Relaxed structures: ScAuGe

A uniaxial stress strained ScAuGe along [111]. Positive strain is tensile. Indices refer to the conventional cell of the ordered crystal (F-43m). The atoms and the rest of the lattice relaxed, so that the only stress is the imposed one.

ScAuGe (F-43m), -1.6% uniaxial strain along [111], relaxed in r2SCAN (VASP):
{"group": "R3m", "cell": {"a": 4.43, "c": 10.633}, "sites": [["Au", "3a", 0, 0, 0.7494], ["Ge", "3a", 0, 0, 0.4988], ["Sc", "3a", 0, 0, 0.0018]]}

ScAuGe (F-43m), -1.6% uniaxial strain along [111], relaxed in PBEsol (Quantum ESPRESSO):
{"group": "R3m", "cell": {"a": 4.396, "c": 10.551}, "sites": [["Au", "3a", 0, 0, 0.7495], ["Ge", "3a", 0, 0, 0.4986], ["Sc", "3a", 0, 0, 0.0019]]}

ScAuGe (F-43m), -1.6% uniaxial strain along [111], relaxed in LDA (GPAW):
{"group": "R3m", "cell": {"a": 4.361, "c": 10.466}, "sites": [["Au", "3a", 0, 0, 0.7495], ["Ge", "3a", 0, 0, 0.4986], ["Sc", "3a", 0, 0, 0.0019]]}

ScAuGe (F-43m), -0.8% uniaxial strain along [111], relaxed in r2SCAN (VASP):
{"group": "R3m", "cell": {"a": 4.421, "c": 10.719}, "sites": [["Au", "3a", 0, 0, 0.7497], ["Ge", "3a", 0, 0, 0.4994], ["Sc", "3a", 0, 0, 0.0009]]}

ScAuGe (F-43m), -0.8% uniaxial strain along [111], relaxed in PBEsol (Quantum ESPRESSO):
{"group": "R3m", "cell": {"a": 4.387, "c": 10.636}, "sites": [["Au", "3a", 0, 0, 0.7497], ["Ge", "3a", 0, 0, 0.4993], ["Sc", "3a", 0, 0, 0.0009]]}

ScAuGe (F-43m), -0.8% uniaxial strain along [111], relaxed in LDA (GPAW):
{"group": "R3m", "cell": {"a": 4.351, "c": 10.552}, "sites": [["Au", "3a", 0, 0, 0.2502], ["Ge", "3a", 0, 0, 0.5007], ["Sc", "3a", 0, 0, 0.9991]]}

ScAuGe (F-43m), +0.8% uniaxial strain along [111], relaxed in r2SCAN (VASP):
{"group": "R3m", "cell": {"a": 4.402, "c": 10.892}, "sites": [["Au", "3a", 0, 0, 0.2497], ["Ge", "3a", 0, 0, 0.4995], ["Sc", "3a", 0, 0, 0.0008]]}

ScAuGe (F-43m), +0.8% uniaxial strain along [111], relaxed in PBEsol (Quantum ESPRESSO):
{"group": "R3m", "cell": {"a": 4.368, "c": 10.808}, "sites": [["Au", "3a", 0, 0, 0.7503], ["Ge", "3a", 0, 0, 0.5006], ["Sc", "3a", 0, 0, 0.9991]]}

ScAuGe (F-43m), +0.8% uniaxial strain along [111], relaxed in LDA (GPAW):
{"group": "R3m", "cell": {"a": 4.333, "c": 10.722}, "sites": [["Au", "3a", 0, 0, 0.7503], ["Ge", "3a", 0, 0, 0.5006], ["Sc", "3a", 0, 0, 0.9991]]}

ScAuGe (F-43m), +1.6% uniaxial strain along [111], relaxed in r2SCAN (VASP):
{"group": "R3m", "cell": {"a": 4.393, "c": 10.979}, "sites": [["Au", "3a", 0, 0, 0.2493], ["Ge", "3a", 0, 0, 0.499], ["Sc", "3a", 0, 0, 0.0016]]}

ScAuGe (F-43m), +1.6% uniaxial strain along [111], relaxed in PBEsol (Quantum ESPRESSO):
{"group": "R3m", "cell": {"a": 4.359, "c": 10.894}, "sites": [["Au", "3a", 0, 0, 0.7506], ["Ge", "3a", 0, 0, 0.5011], ["Sc", "3a", 0, 0, 0.9983]]}

ScAuGe (F-43m), +1.6% uniaxial strain along [111], relaxed in LDA (GPAW):
{"group": "R3m", "cell": {"a": 4.324, "c": 10.807}, "sites": [["Au", "3a", 0, 0, 0.2495], ["Ge", "3a", 0, 0, 0.4988], ["Sc", "3a", 0, 0, 0.0017]]}

ScAuGe (F-43m), +1.6% uniaxial strain along [111], other dimensions held, relaxed in r2SCAN (VASP):
{"group": "R3m", "cell": {"a": 4.411, "c": 10.979}, "sites": [["Au", "3a", 0, 0, 0.7506], ["Ge", "3a", 0, 0, 0.5007], ["Sc", "3a", 0, 0, 0.9987]]}

ScAuGe (F-43m), +1.6% uniaxial strain along [111], other dimensions held, relaxed in PBEsol (Quantum ESPRESSO):
{"group": "R3m", "cell": {"a": 4.377, "c": 10.894}, "sites": [["Au", "3a", 0, 0, 0.7505], ["Ge", "3a", 0, 0, 0.5009], ["Sc", "3a", 0, 0, 0.9986]]}

ScAuGe (F-43m), +1.6% uniaxial strain along [111], other dimensions held, relaxed in LDA (GPAW):
{"group": "R3m", "cell": {"a": 4.342, "c": 10.807}, "sites": [["Au", "3a", 0, 0, 0.2496], ["Ge", "3a", 0, 0, 0.4991], ["Sc", "3a", 0, 0, 0.0014]]}
